Crystal record: TiSn2S2Se4 (P3m1)

The starting structure is that of SnSe2 (P-3m1), with 1/3 of the Se replaced by S and 1/3 of the Sn replaced by Ti in one ordered arrangement.

Method
The geometry is from PBE+D3(BJ) (GPAW, 550 eV cutoff) under symmetry constraints. Values from the machine-learned potential PET-OMat-S+D3(BJ) follow a separate relaxation.

Computing times, on virtual CPUs of a shared server
Method | k-points | One run
PBE+D3(BJ) (GPAW) | 8×8×2 | 93 s on 4 CPUs
rSCAN (VASP) | 8×8×2 | not given
HSE06 (VASP) | 5×5×1 | not given
PET-OMat-S+D3(BJ) | n/a | under 1 s on 1 CPU
One run is the wall time to compute the 9-atom cell from scratch, at fixed geometry with those k-points, plus any analysis of its bands, orbitals and charges, which differs between methods.

The formation energy's elemental references include the S8 molecule.

Structure
The crystal is trigonal, P3m1 (No. 156), with a = 3.671 Å, c = 17.687 Å. Its sites are S 1c (2/3, 1/3, 0.2549), 1b (1/3, 2/3, 0.4218); Ti 1a (0, 0, 0.6623); Se 1b (1/3, 2/3, 0.0922), 1c (2/3, 1/3, 0.5786), 1c (2/3, 1/3, 0.9063), 1b (1/3, 2/3, 0.7461); Sn 1a (0, 0, 0.9994), 1a (0, 0, 0.3384). Ti has 6 Se at 2.58 to 2.59 Å.

Properties
Property | Method and value
Formation energy (eV/atom) | PBE+D3(BJ) gives −0.655, PET-OMat-S+D3(BJ) gives −0.650
Bulk modulus (GPa) | PET-OMat-S+D3(BJ) gives 37

Stability
At 0 K, PET-OMat-S+D3(BJ) finds it unstable, with imaginary vibration in a supercell of 36 atoms (down to 53i cm⁻¹).